Zr3TiN4H4 (I4mm)

Zr3TiN4H4 was modelled from ZrNH (F-43m) by rearranging the H and N atoms into a pattern of space group P4/nmm, then replacing 25% of the Zr by Ti in an ordered pattern.

We optimised the atoms and lattice with plane-wave r2SCAN in VASP, keeping the symmetry. We then ran the hybrid HSE06 (VASP) on the result. For comparison we relaxed it with PBEsol (VASP).

Computing times, on virtual CPUs of a shared Intel Xeon server
Method | k-points | One run
r2SCAN (VASP) | 6×6×6 | 4.5 min on 1 CPU
PBEsol (VASP) | 6×6×6 | 2.1 min on 1 CPU
MS0 (VASP) | 6×6×6 | 7 min on 1 CPU
HSE06 (VASP) | 4×4×4 | 10 min on 16 CPUs
One run is the wall time to compute the 12-atom cell from scratch, at fixed geometry with those k-points, plus any analysis of its bands, orbitals and charges, which differs between methods.

A machine-learned potential finds that this structure, once disturbed, distorts and gains at least 93 meV per atom. Optical values are for the mean permittivity over polarisations, from direct transitions, broadened by 0.1 eV or more, and lack excitons, local fields and phonons. They have a k-mesh of their own (10×10×10), which can leave them a few per cent off. In tests on transparent crystals, the index at 589 nm was typically 11% too high in PBEsol and 6% too high in r2SCAN. In tests on known crystals, the index and extinction at 193 nm were typically 0.1 off, and at times 0.6.

data_Zr3TiN4H4
_symmetry_space_group_name_H-M 'I4mm'
_symmetry_Int_Tables_number 107
_cell_length_a 5.191
_cell_length_b 5.191
_cell_length_c 9.974
_cell_angle_alpha 90
_cell_angle_beta 90
_cell_angle_gamma 90
loop_
_atom_site_label
_atom_site_fract_x
_atom_site_fract_y
_atom_site_fract_z
H1 0.2489 0.2489 0.125
N1 0.246 0.246 0.3779
Ti1 0 0 0.4608
Zr1 0 0 0.9804
Zr2 0 0.5 0.2736

Zr has 4 H at 2.33 to 2.36 and 4 N at 2.11 to 2.13 Å; Ti has 4 H at 2.47 and 4 N at 1.99 Å.

Property | Method and value
Band gap (eV) | r2SCAN gives 0.00, HSE06 gives 0.39, PBEsol gives 0.00
Formation energy (eV/atom) | r2SCAN gives −1.055, PBEsol gives −0.978
Volume per atom (Å³) | r2SCAN gives 11.20, PBEsol gives 10.91
Reflectance at 589 nm (%) | r2SCAN gives 31.5, PBEsol gives 33.7
Refractive index at 589 nm | r2SCAN gives 3.51, PBEsol gives 3.67
Extinction coefficient at 193 nm | r2SCAN gives 1.83, PBEsol gives 2.04

It has no band gap in r2SCAN.

At 0 K, PBEsol finds it unstable, with imaginary vibration at the zone centre (down to 859i cm⁻¹).